Relaxed structures: ZrN

Films of ZrN with (10-10) faces were cut to different thicknesses. Each has the bulk's composition, and bare surfaces. The in-plane lattice was held at the bulk's, and all atoms relaxed.

ZrN (P63/mmc), relaxed in LDA (GPAW):
{"group": "P6_3/mmc", "cell": {"a": 3.133, "c": 5.388}, "sites": [["N", "2a", 0, 0, 0], ["Zr", "2c", "1/3", "2/3", 0.25]]}

The (10-10) surface of ZrN (P63/mmc), 5.5 Å film, relaxed in LDA (GPAW):
8
Lattice="3.1333 0 0 0 5.3884 0 0 0 17.5431" pbc="T T F"
Zr 0 1.347 6.76
N 1.567 0.021 7.401
N 1.567 2.674 7.401
Zr 0 4.041 8.185
Zr 1.567 1.347 9.358
N 0 2.715 10.142
N 0 5.368 10.142
Zr 1.567 4.041 10.783

The (10-10) surface of ZrN (P63/mmc), 8.2 Å film, relaxed in LDA (GPAW):
12
Lattice="3.1333 0 0 0 5.3884 0 0 0 20.2689" pbc="T T F"
Zr 0 1.347 6.727
N 1.567 0.01 7.409
N 1.567 2.684 7.409
Zr 0 4.041 8.225
Zr 1.567 1.347 9.271
N 0 0 10.134
N 0 2.694 10.134
Zr 1.567 4.041 10.998
Zr 0 1.347 12.044
N 1.567 2.705 12.86
N 1.567 5.378 12.86
Zr 0 4.041 13.542

The (10-10) surface of ZrN (P63/mmc), 10.9 Å film, relaxed in LDA (GPAW):
16
Lattice="3.1333 0 0 0 5.3884 0 0 0 22.9948" pbc="T T F"
Zr 0 1.347 6.732
N 1.567 0.01 7.415
N 1.567 2.685 7.415
Zr 0 4.041 8.236
Zr 1.567 1.347 9.268
N 0 2.705 10.144
N 0 5.378 10.144
Zr 1.567 4.041 11.019
Zr 0 1.347 11.976
N 1.567 0.01 12.851
N 1.567 2.684 12.851
Zr 0 4.041 13.727
Zr 1.567 1.347 14.759
N 0 2.704 15.58
N 0 5.379 15.58
Zr 1.567 4.041 16.263
